Relaxed structures: Mg3Au2In

Films of Mg3Au2In with (110) faces were cut to different thicknesses. Each has the bulk's composition, and bare surfaces. Indices refer to the conventional cell of the ordered crystal (Pmc21). The in-plane lattice was held at the bulk's, and all atoms relaxed.

Mg3Au2In (Pmc21), relaxed in PBEsol:
{"group": "Pmc2_1", "cell": {"a": 4.406, "b": 8.558, "c": 6.158}, "sites": [["Au", "2a", 0, 0.371, 0.1945], ["Au", "2b", 0.5, 0.1163, 0.7285], ["In", "2b", 0.5, 0.4343, 0.9042], ["Mg", "2a", 0, 0.0552, 0.009], ["Mg", "2a", 0, 0.3034, 0.626], ["Mg", "2b", 0.5, 0.1957, 0.2971]]}

The (110) surface of Mg3Au2In (Pmc21), 4.0 Å film, relaxed in r2SCAN:
12
Lattice="6.2338 0 0 0 9.6262 0 0 0 16.0384" pbc="T T F"
Mg 2.349 8.076 6.443
In 5.49 8.273 6.416
Mg 0.592 5.525 6.916
Au 3.988 5.945 7.21
Au 3.767 0.595 7.441
Mg 4.133 3.208 7.95
Mg 1.016 0.855 8.088
Au 0.65 3.468 8.597
Au 0.871 7.744 8.829
Mg 3.709 8.164 9.122
In 2.373 5.416 9.623
Mg 5.466 5.613 9.596

The (110) surface of Mg3Au2In (Pmc21), 4.0 Å film, relaxed in PBEsol:
12
Lattice="6.1589 0 0 0 9.6242 0 0 0 16.0384" pbc="T T F"
In 5.418 8.229 6.434
Mg 2.328 8.103 6.472
Mg 0.649 5.517 6.865
Au 3.918 5.934 7.193
Au 3.759 0.592 7.492
Mg 4.003 3.222 7.912
Mg 0.924 0.84 8.126
Au 0.679 3.47 8.546
Au 0.838 7.753 8.846
Mg 3.729 8.169 9.174
In 2.338 5.457 9.604
Mg 5.407 5.583 9.567

The (110) surface of Mg3Au2In (Pmc21), 7.9 Å film, relaxed in r2SCAN:
24
Lattice="6.2338 0 0 0 9.6262 0 0 0 19.9901" pbc="T T F"
Au 4.319 4.746 6.83
Mg 1.847 9.316 6.819
Au 4.536 0.166 6.861
Mg 0.848 4.508 6.872
In 5.676 7.273 7.116
Mg 3.199 2.43 7.765
In 2.604 6.565 8.2
Mg 6.222 1.763 8.291
Mg 4.983 4.533 9.342
Au 1.1 8.946 9.38
Mg 3.9 9.22 9.367
Au 1.401 3.985 9.496
Au 4.518 2.109 10.494
Mg 1.867 1.561 10.648
Mg 0.783 6.5 10.623
Au 4.217 6.774 10.61
Mg 3.106 4.331 11.699
In 5.721 9.155 11.79
Mg 0.082 3.664 12.225
In 2.559 8.447 12.874
Mg 3.965 1.586 13.119
Au 1.419 5.928 13.129
Au 1.202 1.348 13.16
Mg 4.964 6.405 13.171

The (110) surface of Mg3Au2In (Pmc21), 7.9 Å film, relaxed in PBEsol:
24
Lattice="6.1589 0 0 0 9.6242 0 0 0 19.9901" pbc="T T F"
Au 4.245 4.746 6.824
Mg 1.813 9.324 6.799
Au 4.513 0.151 6.871
Mg 0.854 4.499 6.855
In 5.6 7.251 7.265
Mg 3.173 2.422 7.76
In 2.565 6.573 8.187
Mg 0 1.783 8.279
Mg 4.91 4.545 9.343
Au 1.042 8.939 9.36
Mg 3.858 9.224 9.38
Au 1.416 3.978 9.489
Au 4.496 2.115 10.501
Mg 1.831 1.548 10.647
Mg 0.779 6.493 10.61
Au 4.122 6.778 10.63
Mg 3.079 4.31 11.711
In 5.645 9.144 11.803
Mg 0.093 3.671 12.23
In 2.52 8.466 12.725
Mg 3.934 1.594 13.135
Au 1.433 5.942 13.119
Au 1.166 1.346 13.166
Mg 4.892 6.393 13.191

The (110) surface of Mg3Au2In (Pmc21), 11.9 Å film, relaxed in r2SCAN:
36
Lattice="6.2338 0 0 0 9.6262 0 0 0 23.9418" pbc="T T F"
Au 4.537 0.243 6.823
Mg 1.83 9.36 6.831
Mg 0.822 4.521 6.921
Au 4.326 4.806 6.851
In 5.656 7.337 7.204
Mg 3.22 2.475 7.795
In 2.564 6.581 8.196
Mg 0.009 1.749 8.38
Mg 3.878 9.284 9.3
Mg 4.99 4.537 9.354
Au 1.152 8.946 9.423
Au 1.454 3.973 9.531
Au 4.499 2.149 10.534
Au 4.304 6.844 10.545
Mg 0.793 6.447 10.692
Mg 1.883 1.585 10.784
In 5.662 9.369 11.686
Mg 3.141 4.464 11.78
Mg 0.024 3.662 12.162
In 2.545 8.383 12.255
Mg 3.91 1.679 13.25
Mg 5 6.541 13.158
Au 1.187 1.281 13.396
Au 1.382 5.977 13.408
Au 4.571 4.152 14.41
Au 4.269 8.806 14.519
Mg 1.873 3.588 14.588
Mg 0.761 8.468 14.642
Mg 3.126 6.377 15.562
In 5.681 1.545 15.746
Mg 0.103 5.651 16.146
In 2.539 0.789 16.737
Mg 3.939 3.605 17.021
Au 1.209 3.32 17.091
Au 1.42 7.882 17.118
Mg 4.946 8.392 17.111

The (110) surface of Mg3Au2In (Pmc21), 11.9 Å film, relaxed in PBEsol:
36
Lattice="6.1589 0 0 0 9.6242 0 0 0 23.9418" pbc="T T F"
Au 4.525 0.207 6.832
Au 4.24 4.798 6.835
Mg 1.795 9.349 6.82
Mg 0.82 4.498 6.9
In 5.573 7.298 7.365
Mg 3.198 2.455 7.768
In 2.52 6.579 8.189
Mg 0.024 1.752 8.373
Mg 4.923 4.534 9.342
Mg 3.832 9.294 9.313
Au 1.096 8.923 9.418
Au 1.475 3.964 9.522
Au 4.459 2.149 10.532
Au 4.24 6.846 10.531
Mg 0.802 6.426 10.697
Mg 1.839 1.572 10.788
In 5.587 9.354 11.711
Mg 3.116 4.461 11.784
Mg 0.037 3.663 12.158
In 2.507 8.394 12.231
Mg 3.881 1.698 13.245
Mg 4.919 6.552 13.154
Au 1.161 1.278 13.411
Au 1.379 5.975 13.41
Au 4.554 4.16 14.419
Au 4.175 8.825 14.523
Mg 1.844 3.589 14.6
Mg 0.752 8.454 14.629
Mg 3.103 6.372 15.569
In 5.6 1.545 15.753
Mg 0.118 5.669 16.174
In 2.494 0.826 16.577
Mg 3.9 3.625 17.042
Au 1.161 3.326 17.107
Au 1.446 7.917 17.109
Mg 4.875 8.399 17.121
